Relaxed structures: TiSi2O6

In TiSi2O6 at 2 GPa, every Ti atom was replaced by Ge, Zr, Sn or Hf. Each began in the structure of TiSi2O6, and the atoms and the lattice relaxed at 2 GPa within its symmetry.

GeSi2O6 (C222), at 2 GPa, relaxed in PBEsol (VASP):
{"group": "C222", "cell": {"a": 5.117, "b": 8.969, "c": 5.651}, "sites": [["Ge", "2c", 0, 0.5, 0.5], ["O", "4g", 0, 0.2168, 0], ["O", "8l", 0.2102, 0.3965, 0.6733], ["Si", "4k", 0.25, 0.25, 0.8357]]}
